Relaxed structures: TiAlO3

Films of TiAlO3 with (11-20) faces were cut to different thicknesses. Each has the bulk's composition, and bare surfaces. The in-plane lattice was held at the bulk's, and all atoms relaxed.

The (11-20) surface of TiAlO3 (R3c), 4.9 Å film, spin-polarized, relaxed in LDA:
20
Lattice="7.1794 0.0002 0 -0.4555 5.2153 0 0 0 17.4155" pbc="T T F"
O 1.611 2.727 6.712
O 6.405 0.545 6.755
Ti 4.511 1.11 7.025
O 3.897 4.416 7.02
Ti 0.884 1.246 7.377
Al 2.235 4.077 7.693
Al 5.636 4.276 7.782
O 2.769 0.744 8.072
O 5.349 2.514 8.076
O 0.321 4.423 8.208
O 0.549 1.816 9.207
O 2.541 3.352 9.344
O 5.121 5.121 9.339
Al 5.864 1.668 9.634
Al 2.462 1.469 9.723
Ti 0.656 3.854 10.039
O 4.125 1.808 10.396
Ti 4.284 3.718 10.39
O 1.839 0.119 10.703
O 6.178 3.153 10.66

The (11-20) surface of TiAlO3 (R3c), 7.4 Å film, spin-polarized, relaxed in LDA:
30
Lattice="7.1794 0.0002 0 -0.4555 5.2153 0 0 0 19.8721" pbc="T T F"
O 1.672 2.646 6.628
O 6.408 0.684 6.756
O 3.911 4.42 6.93
Ti 0.93 1.204 7.356
Ti 4.543 1.106 7.455
Al 2.238 4.065 7.524
Al 5.662 4.297 7.628
O 0.287 4.352 8.071
O 2.755 0.698 8.254
O 5.255 2.679 8.419
O 5.432 0.083 9.048
O 2.563 3.301 9.153
O 0.526 1.744 9.256
Al 2.389 1.539 9.892
Ti 0.703 3.692 9.869
Al 5.979 1.539 9.98
Ti 4.292 3.692 10.003
O 4.116 1.745 10.616
O 6.152 3.301 10.719
O 1.842 0.083 10.824
O 1.665 2.679 11.453
O 6.345 0.698 11.618
O 3.877 4.352 11.801
Al 2.072 4.297 12.244
Al 5.828 4.065 12.348
Ti 0.954 1.106 12.417
Ti 4.519 1.204 12.516
O 0.321 4.42 12.943
O 2.818 0.683 13.116
O 5.262 2.646 13.244

The (11-20) surface of TiAlO3 (R3c), 9.8 Å film, spin-polarized, relaxed in LDA:
40
Lattice="7.1794 0.0002 0 -0.4555 5.2153 0 0 0 22.3286" pbc="T T F"
O 1.667 2.654 6.623
O 6.413 0.68 6.752
O 3.91 4.416 6.948
Ti 0.935 1.208 7.347
Ti 4.539 1.1 7.452
Al 2.222 4.071 7.531
Al 5.675 4.304 7.634
O 0.29 4.352 8.095
O 2.748 0.7 8.262
O 5.283 2.682 8.431
O 5.437 0.095 9.045
O 2.548 3.306 9.154
O 0.541 1.747 9.262
Al 2.358 1.516 9.898
Al 6 1.577 9.932
Ti 0.718 3.716 9.913
Ti 4.289 3.686 9.975
O 4.093 1.759 10.568
O 6.151 3.335 10.77
O 1.877 0.036 10.901
O 1.65 2.644 11.428
O 6.379 0.727 11.558
O 3.865 4.367 11.761
Ti 0.946 1.108 12.415
Ti 4.517 1.078 12.354
Al 2.131 4.123 12.43
Al 5.772 4.185 12.397
O 0.313 4.355 13.067
O 2.776 0.699 13.175
O 5.209 2.703 13.283
O 5.511 0.074 13.898
O 2.52 3.307 14.067
O 0.518 1.745 14.234
Al 5.903 1.696 14.695
Al 2.45 1.464 14.797
Ti 4.311 3.708 14.876
Ti 0.707 3.815 14.982
O 4.138 1.809 15.381
O 6.186 3.288 15.577
O 1.894 0.047 15.705
